Relaxed structures: Mg4Ta2O9

Hydrostatic pressure was applied to Mg4Ta2O9. The atoms and the lattice relaxed at each pressure.

Mg4Ta2O9 (P-3c1), at 3 GPa, relaxed in HSE06 (VASP):
{"group": "P-3c1", "cell": {"a": 5.125, "c": 13.934}, "sites": [["Mg", "4d", "1/3", "2/3", 0.0161], ["Mg", "4d", "1/3", "2/3", 0.3095], ["O", "6f", 0, 0.2886, 0.25], ["O", "12g", 0.0285, 0.3477, 0.9154], ["Ta", "4c", 0, 0, 0.1425]]}

Mg4Ta2O9 (P-3c1), at 3 GPa, relaxed in PBEsol (VASP):
{"group": "P-3c1", "cell": {"a": 5.13, "c": 13.916}, "sites": [["Mg", "4d", "1/3", "2/3", 0.0166], ["Mg", "4d", "1/3", "2/3", 0.3096], ["O", "6f", 0, 0.2893, 0.25], ["O", "12g", 0.0291, 0.3493, 0.9156], ["Ta", "4c", 0, 0, 0.1424]]}

Mg4Ta2O9 (P-3c1), at 3 GPa, relaxed in r2SCAN (VASP):
{"group": "P-3c1", "cell": {"a": 5.124, "c": 13.934}, "sites": [["Mg", "4d", "1/3", "2/3", 0.0161], ["Mg", "4d", "1/3", "2/3", 0.3099], ["O", "6f", 0, 0.2903, 0.25], ["O", "12g", 0.0285, 0.3493, 0.9157], ["Ta", "4c", 0, 0, 0.1423]]}

Mg4Ta2O9 (P-3c1), at 6 GPa, relaxed in HSE06 (VASP):
{"group": "P-3c1", "cell": {"a": 5.1, "c": 13.848}, "sites": [["Mg", "4d", "1/3", "2/3", 0.0161], ["Mg", "4d", "1/3", "2/3", 0.3097], ["O", "6f", 0, 0.2894, 0.25], ["O", "12g", 0.0282, 0.3491, 0.9155], ["Ta", "4c", 0, 0, 0.1423]]}

Mg4Ta2O9 (P-3c1), at 6 GPa, relaxed in PBEsol (VASP):
{"group": "P-3c1", "cell": {"a": 5.104, "c": 13.824}, "sites": [["Mg", "4d", "1/3", "2/3", 0.0166], ["Mg", "4d", "1/3", "2/3", 0.3098], ["O", "6f", 0, 0.2901, 0.25], ["O", "12g", 0.0288, 0.3506, 0.9158], ["Ta", "4c", 0, 0, 0.1422]]}

Mg4Ta2O9 (P-3c1), at 6 GPa, relaxed in r2SCAN (VASP):
{"group": "P-3c1", "cell": {"a": 5.098, "c": 13.848}, "sites": [["Mg", "4d", "1/3", "2/3", 0.0161], ["Mg", "4d", "1/3", "2/3", 0.3101], ["O", "6f", 0, 0.2911, 0.25], ["O", "12g", 0.0282, 0.3506, 0.9159], ["Ta", "4c", 0, 0, 0.142]]}

Mg4Ta2O9 (P-3c1), at 12 GPa, relaxed in HSE06 (VASP):
{"group": "P-3c1", "cell": {"a": 5.053, "c": 13.689}, "sites": [["Mg", "4d", "1/3", "2/3", 0.0161], ["Mg", "4d", "1/3", "2/3", 0.3099], ["O", "6f", 0, 0.2908, 0.25], ["O", "12g", 0.0277, 0.3514, 0.9158], ["Ta", "4c", 0, 0, 0.1418]]}

Mg4Ta2O9 (P-3c1), at 12 GPa, relaxed in PBEsol (VASP):
{"group": "P-3c1", "cell": {"a": 5.058, "c": 13.657}, "sites": [["Mg", "4d", "1/3", "2/3", 0.0166], ["Mg", "4d", "1/3", "2/3", 0.3099], ["O", "6f", 0, 0.2915, 0.25], ["O", "12g", 0.0283, 0.3532, 0.916], ["Ta", "4c", 0, 0, 0.1416]]}

Mg4Ta2O9 (P-3c1), at 12 GPa, relaxed in r2SCAN (VASP):
{"group": "P-3c1", "cell": {"a": 5.052, "c": 13.691}, "sites": [["Mg", "4d", "1/3", "2/3", 0.016], ["Mg", "4d", "1/3", "2/3", 0.3103], ["O", "6f", 0, 0.2925, 0.25], ["O", "12g", 0.0277, 0.3529, 0.9161], ["Ta", "4c", 0, 0, 0.1416]]}
